Relaxed structures: InGa2TeSe2

Biaxial strain was applied to InGa2TeSe2 in the (0001) plane. Positive strain is tensile. Indices refer to the conventional cell of the ordered crystal (P3m1). The atoms and the rest of the lattice relaxed, so that the only stress is the imposed one.

InGa2TeSe2 (P3m1), relaxed in HSE06+D3 (VASP):
{"group": "P3m1", "cell": {"a": 3.955, "c": 25.352}, "sites": [["Ga", "1a", 0, 0, 0.3808], ["Ga", "1b", "1/3", "2/3", 0.0537], ["Ga", "1b", "1/3", "2/3", 0.9572], ["Ga", "1c", "2/3", "1/3", 0.6142], ["In", "1a", 0, 0, 0.2776], ["In", "1c", "2/3", "1/3", 0.7177], ["Se", "1a", 0, 0, 0.0957], ["Se", "1b", "1/3", "2/3", 0.5718], ["Se", "1b", "1/3", "2/3", 0.7684], ["Se", "1c", "2/3", "1/3", 0.2268], ["Te", "1a", 0, 0, 0.9056], ["Te", "1c", "2/3", "1/3", 0.4326]]}

InGa2TeSe2 (P3m1), relaxed in rev-vdW-DF2 (VASP):
{"group": "P3m1", "cell": {"a": 3.991, "c": 24.725}, "sites": [["Ga", "1a", 0, 0, 0.382], ["Ga", "1b", "1/3", "2/3", 0.0556], ["Ga", "1b", "1/3", "2/3", 0.9564], ["Ga", "1c", "2/3", "1/3", 0.6124], ["In", "1a", 0, 0, 0.2757], ["In", "1c", "2/3", "1/3", 0.7191], ["Se", "1a", 0, 0, 0.0996], ["Se", "1b", "1/3", "2/3", 0.5678], ["Se", "1b", "1/3", "2/3", 0.7726], ["Se", "1c", "2/3", "1/3", 0.2223], ["Te", "1a", 0, 0, 0.9026], ["Te", "1c", "2/3", "1/3", 0.4359]]}

InGa2TeSe2 (P3m1), -2% biaxial strain in the (0001) plane, relaxed in HSE06+D3 (VASP):
{"group": "P3m1", "cell": {"a": 3.876, "c": 25.694}, "sites": [["Ga", "1a", 0, 0, 0.38], ["Ga", "1b", "1/3", "2/3", 0.0531], ["Ga", "1b", "1/3", "2/3", 0.958], ["Ga", "1c", "2/3", "1/3", 0.6148], ["In", "1a", 0, 0, 0.2784], ["In", "1c", "2/3", "1/3", 0.7168], ["Se", "1a", 0, 0, 0.0959], ["Se", "1b", "1/3", "2/3", 0.5716], ["Se", "1b", "1/3", "2/3", 0.7686], ["Se", "1c", "2/3", "1/3", 0.2266], ["Te", "1a", 0, 0, 0.9056], ["Te", "1c", "2/3", "1/3", 0.4326]]}

InGa2TeSe2 (P3m1), -2% biaxial strain in the (0001) plane, relaxed in rev-vdW-DF2 (VASP):
{"group": "P3m1", "cell": {"a": 3.911, "c": 25.091}, "sites": [["Ga", "1a", 0, 0, 0.3813], ["Ga", "1b", "1/3", "2/3", 0.0544], ["Ga", "1b", "1/3", "2/3", 0.9568], ["Ga", "1c", "2/3", "1/3", 0.6134], ["In", "1a", 0, 0, 0.2768], ["In", "1c", "2/3", "1/3", 0.7184], ["Se", "1a", 0, 0, 0.0993], ["Se", "1b", "1/3", "2/3", 0.5681], ["Se", "1b", "1/3", "2/3", 0.7728], ["Se", "1c", "2/3", "1/3", 0.2223], ["Te", "1a", 0, 0, 0.9024], ["Te", "1c", "2/3", "1/3", 0.4359]]}

InGa2TeSe2 (P3m1), -2% biaxial strain in the (0001) plane, relaxed in r2SCAN+D3(BJ) (VASP):
{"group": "P3m1", "cell": {"a": 3.872, "c": 25.22}, "sites": [["Ga", "1a", 0, 0, 0.3805], ["Ga", "1b", "1/3", "2/3", 0.0541], ["Ga", "1b", "1/3", "2/3", 0.9579], ["Ga", "1c", "2/3", "1/3", 0.6138], ["In", "1a", 0, 0, 0.2774], ["In", "1c", "2/3", "1/3", 0.7174], ["Se", "1a", 0, 0, 0.0978], ["Se", "1b", "1/3", "2/3", 0.5697], ["Se", "1b", "1/3", "2/3", 0.7707], ["Se", "1c", "2/3", "1/3", 0.2241], ["Te", "1a", 0, 0, 0.9046], ["Te", "1c", "2/3", "1/3", 0.4341]]}

InGa2TeSe2 (P3m1), -1% biaxial strain in the (0001) plane, relaxed in HSE06+D3 (VASP):
{"group": "P3m1", "cell": {"a": 3.916, "c": 25.514}, "sites": [["Ga", "1a", 0, 0, 0.3804], ["Ga", "1b", "1/3", "2/3", 0.0535], ["Ga", "1b", "1/3", "2/3", 0.9576], ["Ga", "1c", "2/3", "1/3", 0.6144], ["In", "1a", 0, 0, 0.2779], ["In", "1c", "2/3", "1/3", 0.7173], ["Se", "1a", 0, 0, 0.0959], ["Se", "1b", "1/3", "2/3", 0.5716], ["Se", "1b", "1/3", "2/3", 0.7685], ["Se", "1c", "2/3", "1/3", 0.2266], ["Te", "1a", 0, 0, 0.9056], ["Te", "1c", "2/3", "1/3", 0.4325]]}

InGa2TeSe2 (P3m1), -1% biaxial strain in the (0001) plane, relaxed in rev-vdW-DF2 (VASP):
{"group": "P3m1", "cell": {"a": 3.951, "c": 24.909}, "sites": [["Ga", "1a", 0, 0, 0.3816], ["Ga", "1b", "1/3", "2/3", 0.0551], ["Ga", "1b", "1/3", "2/3", 0.9567], ["Ga", "1c", "2/3", "1/3", 0.6129], ["In", "1a", 0, 0, 0.2762], ["In", "1c", "2/3", "1/3", 0.7187], ["Se", "1a", 0, 0, 0.0995], ["Se", "1b", "1/3", "2/3", 0.5679], ["Se", "1b", "1/3", "2/3", 0.7727], ["Se", "1c", "2/3", "1/3", 0.2223], ["Te", "1a", 0, 0, 0.9026], ["Te", "1c", "2/3", "1/3", 0.4359]]}

InGa2TeSe2 (P3m1), -1% biaxial strain in the (0001) plane, relaxed in r2SCAN+D3(BJ) (VASP):
{"group": "P3m1", "cell": {"a": 3.912, "c": 25.064}, "sites": [["Ga", "1a", 0, 0, 0.3809], ["Ga", "1b", "1/3", "2/3", 0.0543], ["Ga", "1b", "1/3", "2/3", 0.9575], ["Ga", "1c", "2/3", "1/3", 0.6136], ["In", "1a", 0, 0, 0.2771], ["In", "1c", "2/3", "1/3", 0.7178], ["Se", "1a", 0, 0, 0.0975], ["Se", "1b", "1/3", "2/3", 0.5699], ["Se", "1b", "1/3", "2/3", 0.7706], ["Se", "1c", "2/3", "1/3", 0.2243], ["Te", "1a", 0, 0, 0.9046], ["Te", "1c", "2/3", "1/3", 0.434]]}

InGa2TeSe2 (P3m1), +1% biaxial strain in the (0001) plane, relaxed in HSE06+D3 (VASP):
{"group": "P3m1", "cell": {"a": 3.995, "c": 25.178}, "sites": [["Ga", "1a", 0, 0, 0.3812], ["Ga", "1b", "1/3", "2/3", 0.0541], ["Ga", "1b", "1/3", "2/3", 0.9568], ["Ga", "1c", "2/3", "1/3", 0.6138], ["In", "1a", 0, 0, 0.2772], ["In", "1c", "2/3", "1/3", 0.7181], ["Se", "1a", 0, 0, 0.0956], ["Se", "1b", "1/3", "2/3", 0.5718], ["Se", "1b", "1/3", "2/3", 0.7682], ["Se", "1c", "2/3", "1/3", 0.227], ["Te", "1a", 0, 0, 0.9057], ["Te", "1c", "2/3", "1/3", 0.4326]]}

InGa2TeSe2 (P3m1), +1% biaxial strain in the (0001) plane, relaxed in rev-vdW-DF2 (VASP):
{"group": "P3m1", "cell": {"a": 4.031, "c": 24.531}, "sites": [["Ga", "1a", 0, 0, 0.3824], ["Ga", "1b", "1/3", "2/3", 0.0561], ["Ga", "1b", "1/3", "2/3", 0.956], ["Ga", "1c", "2/3", "1/3", 0.6119], ["In", "1a", 0, 0, 0.2752], ["In", "1c", "2/3", "1/3", 0.7195], ["Se", "1a", 0, 0, 0.0997], ["Se", "1b", "1/3", "2/3", 0.5678], ["Se", "1b", "1/3", "2/3", 0.7725], ["Se", "1c", "2/3", "1/3", 0.2223], ["Te", "1a", 0, 0, 0.9026], ["Te", "1c", "2/3", "1/3", 0.436]]}

InGa2TeSe2 (P3m1), +1% biaxial strain in the (0001) plane, relaxed in r2SCAN+D3(BJ) (VASP):
{"group": "P3m1", "cell": {"a": 3.991, "c": 24.716}, "sites": [["Ga", "1a", 0, 0, 0.3815], ["Ga", "1b", "1/3", "2/3", 0.0554], ["Ga", "1b", "1/3", "2/3", 0.957], ["Ga", "1c", "2/3", "1/3", 0.6127], ["In", "1a", 0, 0, 0.2761], ["In", "1c", "2/3", "1/3", 0.7185], ["Se", "1a", 0, 0, 0.0977], ["Se", "1b", "1/3", "2/3", 0.5698], ["Se", "1b", "1/3", "2/3", 0.7702], ["Se", "1c", "2/3", "1/3", 0.2244], ["Te", "1a", 0, 0, 0.9048], ["Te", "1c", "2/3", "1/3", 0.434]]}

InGa2TeSe2 (P3m1), +2% biaxial strain in the (0001) plane, relaxed in HSE06+D3 (VASP):
{"group": "P3m1", "cell": {"a": 4.034, "c": 24.967}, "sites": [["Ga", "1a", 0, 0, 0.3815], ["Ga", "1b", "1/3", "2/3", 0.0548], ["Ga", "1b", "1/3", "2/3", 0.9566], ["Ga", "1c", "2/3", "1/3", 0.6132], ["In", "1a", 0, 0, 0.2765], ["In", "1c", "2/3", "1/3", 0.7185], ["Se", "1a", 0, 0, 0.0958], ["Se", "1b", "1/3", "2/3", 0.5717], ["Se", "1b", "1/3", "2/3", 0.7681], ["Se", "1c", "2/3", "1/3", 0.2269], ["Te", "1a", 0, 0, 0.9058], ["Te", "1c", "2/3", "1/3", 0.4326]]}

InGa2TeSe2 (P3m1), +2% biaxial strain in the (0001) plane, relaxed in rev-vdW-DF2 (VASP):
{"group": "P3m1", "cell": {"a": 4.071, "c": 24.338}, "sites": [["Ga", "1a", 0, 0, 0.3829], ["Ga", "1b", "1/3", "2/3", 0.0566], ["Ga", "1b", "1/3", "2/3", 0.9555], ["Ga", "1c", "2/3", "1/3", 0.6114], ["In", "1a", 0, 0, 0.2747], ["In", "1c", "2/3", "1/3", 0.72], ["Se", "1a", 0, 0, 0.0997], ["Se", "1b", "1/3", "2/3", 0.5678], ["Se", "1b", "1/3", "2/3", 0.7725], ["Se", "1c", "2/3", "1/3", 0.2223], ["Te", "1a", 0, 0, 0.9025], ["Te", "1c", "2/3", "1/3", 0.4361]]}

InGa2TeSe2 (P3m1), +2% biaxial strain in the (0001) plane, relaxed in r2SCAN+D3(BJ) (VASP):
{"group": "P3m1", "cell": {"a": 4.031, "c": 24.525}, "sites": [["Ga", "1a", 0, 0, 0.3821], ["Ga", "1b", "1/3", "2/3", 0.0561], ["Ga", "1b", "1/3", "2/3", 0.9568], ["Ga", "1c", "2/3", "1/3", 0.6118], ["In", "1a", 0, 0, 0.2757], ["In", "1c", "2/3", "1/3", 0.7186], ["Se", "1a", 0, 0, 0.0979], ["Se", "1b", "1/3", "2/3", 0.5694], ["Se", "1b", "1/3", "2/3", 0.7698], ["Se", "1c", "2/3", "1/3", 0.2246], ["Te", "1a", 0, 0, 0.905], ["Te", "1c", "2/3", "1/3", 0.4342]]}

InGa2TeSe2 (P3m1), +2% biaxial strain in the (0001) plane, other dimensions held, relaxed in HSE06+D3 (VASP):
{"group": "P3m1", "cell": {"a": 4.034, "c": 25.367}, "sites": [["Ga", "1a", 0, 0, 0.3799], ["Ga", "1b", "1/3", "2/3", 0.0539], ["Ga", "1b", "1/3", "2/3", 0.9571], ["Ga", "1c", "2/3", "1/3", 0.615], ["In", "1a", 0, 0, 0.2765], ["In", "1c", "2/3", "1/3", 0.7187], ["Se", "1a", 0, 0, 0.0944], ["Se", "1b", "1/3", "2/3", 0.5739], ["Se", "1b", "1/3", "2/3", 0.7677], ["Se", "1c", "2/3", "1/3", 0.2275], ["Te", "1a", 0, 0, 0.907], ["Te", "1c", "2/3", "1/3", 0.4304]]}

InGa2TeSe2 (P3m1), +2% biaxial strain in the (0001) plane, other dimensions held, relaxed in rev-vdW-DF2 (VASP):
{"group": "P3m1", "cell": {"a": 4.071, "c": 24.722}, "sites": [["Ga", "1a", 0, 0, 0.3825], ["Ga", "1b", "1/3", "2/3", 0.0556], ["Ga", "1b", "1/3", "2/3", 0.9559], ["Ga", "1c", "2/3", "1/3", 0.6121], ["In", "1a", 0, 0, 0.2758], ["In", "1c", "2/3", "1/3", 0.7193], ["Se", "1a", 0, 0, 0.0983], ["Se", "1b", "1/3", "2/3", 0.5689], ["Se", "1b", "1/3", "2/3", 0.7711], ["Se", "1c", "2/3", "1/3", 0.224], ["Te", "1a", 0, 0, 0.9035], ["Te", "1c", "2/3", "1/3", 0.4351]]}

InGa2TeSe2 (P3m1), +2% biaxial strain in the (0001) plane, other dimensions held, relaxed in r2SCAN+D3(BJ) (VASP):
{"group": "P3m1", "cell": {"a": 4.031, "c": 24.925}, "sites": [["Ga", "1a", 0, 0, 0.3814], ["Ga", "1b", "1/3", "2/3", 0.0552], ["Ga", "1b", "1/3", "2/3", 0.9573], ["Ga", "1c", "2/3", "1/3", 0.6127], ["In", "1a", 0, 0, 0.2764], ["In", "1c", "2/3", "1/3", 0.718], ["Se", "1a", 0, 0, 0.0966], ["Se", "1b", "1/3", "2/3", 0.5708], ["Se", "1b", "1/3", "2/3", 0.7686], ["Se", "1c", "2/3", "1/3", 0.2259], ["Te", "1a", 0, 0, 0.9062], ["Te", "1c", "2/3", "1/3", 0.4328]]}
